Relaxed structures: Pd5Au2Zn2

One point defect at a time was put into Pd5Au2Zn2: Zn vacancy; Pd vacancy (next to 2 Au, 6 Pd and 4 Zn); Pd vacancy (next to 3 Au, 6 Pd and 3 Zn). The perfect cell has 36 atoms. Its lattice was held, and the atoms relaxed.

Pd5Au2Zn2 (C2/m), relaxed in PBEsol:
{"group": "C2/m", "cell": {"a": 11.871, "b": 3.974, "c": 5.978, "beta": 109.3}, "sites": [["Au", "4i", 0.2226, 0, 0.3175], ["Pd", "2a", 0, 0, 0], ["Pd", "4i", 0.055, 0.5, 0.3343], ["Pd", "4i", 0.1156, 0, 0.6829], ["Zn", "4i", 0.1543, 0.5, 0.9957]]}

A neutral Zn vacancy in Pd5Au2Zn2 (C2/m), 36-atom cell, relaxed in r2SCAN:
35
Lattice="-1.9865 4.0145 5.6685 -1.9865 -4.0145 5.6685 11.9763 0 0.0051" pbc="T T T"
Au 2.077 0 1.783
Pd 9.959 0 1.772
Pd 5.943 0 1.884
Pd 10.001 -1.998 3.768
Pd 3.98 0 3.788
Pd 10.001 1.998 3.768
Au 1.961 -2.054 3.914
Pd 6.016 -2.006 3.896
Pd 0.069 0 3.901
Au 7.935 0 3.879
Pd 6.016 2.006 3.896
Au 1.961 2.054 3.914
Zn -0.097 -2.05 5.633
Zn 5.805 0 5.649
Zn -0.097 2.05 5.633
Pd 3.982 -2.022 5.686
Zn 8.164 -2.007 5.701
Pd -1.975 0 5.659
Zn 2.158 0 5.706
Pd 3.982 2.022 5.686
Zn 8.164 2.007 5.701
Pd 7.951 0 7.432
Pd 1.975 -2.005 7.47
Au 6.032 -2.015 7.463
Au 0.057 0 7.458
Pd 1.975 2.005 7.47
Au 6.032 2.015 7.463
Pd -1.969 -2.02 7.552
Pd 3.992 0 7.581
Pd -1.969 2.02 7.552
Pd -1.983 0 9.477
Pd 2.01 0 9.461
Au 5.967 0 9.561
Pd -3.942 0 11.323
Zn 3.83 0 11.314

A neutral Zn vacancy in Pd5Au2Zn2 (C2/m), 36-atom cell, relaxed in PBEsol:
35
Lattice="-1.9736 3.9739 5.6426 -1.9736 -3.9739 5.6426 11.8713 0 -0.0045" pbc="T T T"
Au 2.051 0 1.79
Pd 9.881 0 1.775
Pd 5.882 0 1.864
Pd 9.915 -1.98 3.745
Pd 9.915 1.98 3.745
Pd 3.95 0 3.768
Au 7.866 0 3.841
Au 1.944 -2.031 3.878
Pd 5.947 -1.986 3.856
Pd 0.05 0 3.861
Au 1.944 2.031 3.878
Pd 5.947 1.986 3.856
Zn -0.081 -2.029 5.614
Pd -1.961 0 5.633
Zn 5.775 0 5.625
Zn -0.081 2.029 5.614
Pd 3.941 -2.005 5.653
Zn 8.064 -1.987 5.659
Zn 2.114 0 5.667
Pd 3.941 2.005 5.653
Zn 8.064 1.987 5.659
Pd 1.962 -1.988 7.445
Au 5.969 -1.994 7.434
Au 0.047 0 7.433
Pd 7.889 0 7.407
Pd 1.962 1.988 7.445
Au 5.969 1.994 7.434
Pd -1.964 -1.997 7.516
Pd 3.944 0 7.535
Pd -1.964 1.997 7.516
Pd -1.978 0 9.429
Pd 1.986 0 9.415
Au 5.91 0 9.494
Pd -3.919 0 11.274
Zn 3.811 0 11.263

A neutral Pd vacancy (next to 2 Au, 6 Pd and 4 Zn) in Pd5Au2Zn2 (C2/m), 36-atom cell, relaxed in r2SCAN:
{"group": "C2/m", "cell": {"a": 12.013, "b": 8.029, "c": 11.976, "beta": 109.29}, "sites": [["Au", "4i", 0.1431, 0, 0.208], ["Au", "4i", 0.1618, 0.5, 0.2213], ["Au", "8j", 0.1585, 0.2527, 0.7245], ["Pd", "2b", 0, 0.5, 0], ["Pd", "4h", 0, 0.25, 0.5], ["Pd", "4i", 0.1429, 0, 0.8835], ["Pd", "4i", 0.1636, 0.5, 0.8877], ["Pd", "4i", 0.1674, 0, 0.5554], ["Pd", "4i", 0.1695, 0.5, 0.5587], ["Pd", "8j", 0.1569, 0.2484, 0.3806], ["Pd", "8j", 0.1646, 0.2494, 0.0537], ["Zn", "4i", 0.0024, 0, 0.3472], ["Zn", "4i", 0.0058, 0.5, 0.3503], ["Zn", "8j", 0.0025, 0.2562, 0.8479]]}

A neutral Pd vacancy (next to 2 Au, 6 Pd and 4 Zn) in Pd5Au2Zn2 (C2/m), 36-atom cell, relaxed in PBEsol:
{"group": "C2/m", "cell": {"a": 11.956, "b": 7.948, "c": 11.871, "beta": 109.3}, "sites": [["Au", "4i", 0.1464, 0, 0.2097], ["Au", "4i", 0.1623, 0.5, 0.2214], ["Au", "8j", 0.1596, 0.2525, 0.7245], ["Pd", "2b", 0, 0.5, 0], ["Pd", "4h", 0, 0.2501, 0.5], ["Pd", "4i", 0.1463, 0, 0.885], ["Pd", "4i", 0.1639, 0.5, 0.8885], ["Pd", "4i", 0.1672, 0, 0.555], ["Pd", "4i", 0.169, 0.5, 0.5576], ["Pd", "8j", 0.1584, 0.2484, 0.3824], ["Pd", "8j", 0.1649, 0.2494, 0.0535], ["Zn", "4i", 0.0017, 0, 0.3451], ["Zn", "4i", 0.0045, 0.5, 0.3473], ["Zn", "8j", 0.0019, 0.2545, 0.8465]]}

A neutral Pd vacancy (next to 3 Au, 6 Pd and 3 Zn) in Pd5Au2Zn2 (C2/m), 36-atom cell, relaxed in r2SCAN:
35
Lattice="-1.9865 4.0145 5.6685 -1.9865 -4.0145 5.6685 11.9763 0 0.0051" pbc="T T T"
Pd 0.007 0 0.006
Zn 4.133 0 0.033
Au 1.984 0 1.849
Pd 9.966 0 1.795
Pd 5.985 0 1.911
Pd 10.009 -2.028 3.754
Pd 3.979 0 3.784
Pd 10.009 2.028 3.754
Pd 6.033 -1.999 3.898
Au 1.886 -1.937 3.927
Au 7.987 0 3.884
Au 1.886 1.937 3.927
Pd 6.033 1.999 3.898
Zn -0.156 -2.01 5.64
Pd -1.87 0 5.577
Zn 5.831 0 5.633
Zn -0.156 2.01 5.64
Pd 3.981 -2.016 5.671
Zn 8.176 -2.014 5.688
Pd 3.981 2.016 5.671
Zn 8.176 2.014 5.688
Zn 2.2 0 5.768
Au 6.049 -2.007 7.441
Pd 8.001 0 7.386
Au 6.049 2.007 7.441
Pd 1.947 -2.024 7.464
Au 0.054 0 7.473
Pd 1.947 2.024 7.464
Pd -1.982 -2.001 7.561
Pd 4.013 0 7.587
Pd -1.982 2.001 7.561
Pd 2.004 0 9.442
Au 5.978 0 9.538
Pd -1.938 0 9.552
Zn 3.848 0 11.302

A neutral Pd vacancy (next to 3 Au, 6 Pd and 3 Zn) in Pd5Au2Zn2 (C2/m), 36-atom cell, relaxed in PBEsol:
35
Lattice="-1.9736 3.9739 5.6426 -1.9736 -3.9739 5.6426 11.8713 0 -0.0045" pbc="T T T"
Pd 0.005 0 0.005
Zn 4.076 0 0.021
Au 1.965 0 1.839
Pd 9.895 0 1.8
Pd 5.926 0 1.892
Pd 9.924 -2.003 3.733
Pd 9.924 2.003 3.733
Pd 3.947 0 3.761
Au 7.914 0 3.844
Pd 5.963 -1.98 3.856
Au 1.879 -1.926 3.884
Au 1.879 1.926 3.884
Pd 5.963 1.98 3.856
Zn -0.138 -1.982 5.617
Pd 3.943 -1.994 5.64
Zn 8.076 -1.993 5.648
Pd -1.874 0 5.564
Zn 5.797 0 5.609
Zn -0.138 1.982 5.617
Pd 3.943 1.994 5.64
Zn 8.076 1.993 5.648
Zn 2.146 0 5.719
Pd 1.938 -2 7.44
Au 5.986 -1.988 7.415
Pd 7.933 0 7.373
Pd 1.938 2 7.44
Au 5.986 1.988 7.415
Pd -1.977 -1.984 7.527
Au 0.041 0 7.454
Pd 3.962 0 7.54
Pd -1.977 1.984 7.527
Pd 1.987 0 9.398
Pd -1.944 0 9.494
Au 5.92 0 9.473
Zn 3.831 0 11.253
